Relaxed structures: ZrTa2SiC4

Films of ZrTa2SiC4 with (11-20) faces were cut to different thicknesses. Each has the bulk's composition, and bare surfaces. Indices refer to the conventional cell of the ordered crystal (P3m1). The in-plane lattice was held at the bulk's, and all atoms relaxed.

ZrTa2SiC4 (P3m1), relaxed in PBEsol:
{"group": "P3m1", "cell": {"a": 3.341, "c": 11.118}, "sites": [["C", "1a", 0, 0, 0.2336], ["C", "1b", "1/3", "2/3", 0.0218], ["C", "1b", "1/3", "2/3", 0.4799], ["C", "1c", "2/3", "1/3", 0.7634], ["Si", "1a", 0, 0, 0.0617], ["Ta", "1b", "1/3", "2/3", 0.2998], ["Ta", "1b", "1/3", "2/3", 0.8252], ["Zr", "1c", "2/3", "1/3", 0.5626]]}

The (11-20) surface of ZrTa2SiC4 (P3m1), 5.0 Å film, relaxed in PBEsol:
24
Lattice="11.1193 0 0 0 5.7873 0 0 0 16.3417" pbc="T T F"
Zr 4.919 4.736 6.335
C 5.904 0.792 6.388
C 8.463 3.072 6.499
C 2.826 4.951 6.515
C 10.793 1.066 6.574
Ta 7.858 1.118 6.687
Ta 1.704 0.824 6.828
Si 10.223 2.773 6.882
Si 10.478 0.006 8.171
Zr 4.996 1.699 8.171
C 2.758 2.023 8.171
C 5.518 3.82 8.171
Ta 7.604 3.855 8.171
C 11.042 3.922 8.171
Ta 2.156 3.978 8.171
C 8.583 5.695 8.171
Ta 1.704 0.824 9.514
Si 10.223 2.773 9.46
Ta 7.858 1.118 9.654
C 10.793 1.066 9.767
C 8.463 3.072 9.843
C 2.826 4.951 9.827
C 5.904 0.792 9.954
Zr 4.919 4.736 10.007

The (11-20) surface of ZrTa2SiC4 (P3m1), 6.7 Å film, relaxed in PBEsol:
32
Lattice="11.1193 0 0 0 5.7873 0 0 0 18.0126" pbc="T T F"
C 5.747 0.874 6.262
Zr 4.895 4.747 6.256
C 8.486 2.987 6.522
C 2.796 4.853 6.499
Ta 1.849 0.814 6.743
Ta 7.705 1.113 6.678
C 10.947 1.091 6.719
Si 10.212 2.73 6.98
Zr 4.965 1.814 8.044
C 5.604 3.875 8.041
C 2.735 2.017 8.089
Si 10.485 0.008 8.162
Ta 7.657 3.815 8.214
C 11.003 3.913 8.189
Ta 2.048 3.972 8.194
C 8.545 5.749 8.159
Ta 7.657 0.921 9.799
C 11.003 1.019 9.824
Ta 2.048 1.078 9.819
C 8.545 2.855 9.854
Si 10.485 2.901 9.85
C 2.735 4.911 9.924
C 5.604 0.981 9.972
Zr 4.965 4.708 9.969
Si 10.212 5.623 11.033
Ta 1.849 3.707 11.269
Ta 7.705 4.007 11.335
C 10.947 3.984 11.293
C 8.486 0.093 11.491
C 2.796 1.959 11.513
Zr 4.895 1.853 11.756
C 5.747 3.768 11.75

The (11-20) surface of ZrTa2SiC4 (P3m1), 8.4 Å film, relaxed in PBEsol:
40
Lattice="11.1193 0 0 0 5.7873 0 0 0 19.6835" pbc="T T F"
C 5.797 0.873 6.233
Zr 4.913 4.769 6.2
C 2.799 4.894 6.434
C 8.538 2.992 6.513
Ta 7.743 1.115 6.693
Ta 1.803 0.829 6.765
C 10.901 1.038 6.773
Si 10.243 2.712 7.027
Zr 4.948 1.846 7.98
C 5.621 3.894 7.981
Ta 2.079 3.968 8.097
C 2.694 2 8.156
Ta 7.677 3.826 8.164
C 8.5 5.748 8.214
C 11.009 3.893 8.277
Si 10.442 5.771 8.256
Ta 1.974 0.953 9.842
C 5.603 0.983 9.842
Ta 7.644 0.995 9.842
C 10.948 0.96 9.842
C 8.536 2.91 9.842
Si 10.443 2.885 9.842
C 2.721 4.823 9.842
Zr 4.91 4.761 9.842
C 11.009 3.893 11.407
Si 10.442 5.771 11.427
C 2.694 2 11.527
Ta 7.677 3.826 11.519
C 8.5 5.748 11.469
Ta 2.079 3.968 11.586
Zr 4.948 1.846 11.703
C 5.621 3.894 11.703
Si 10.243 2.712 12.657
Ta 1.803 0.829 12.919
C 10.901 1.038 12.911
Ta 7.743 1.115 12.99
C 8.538 2.992 13.171
C 2.799 4.894 13.249
C 5.797 0.873 13.45
Zr 4.913 4.769 13.483
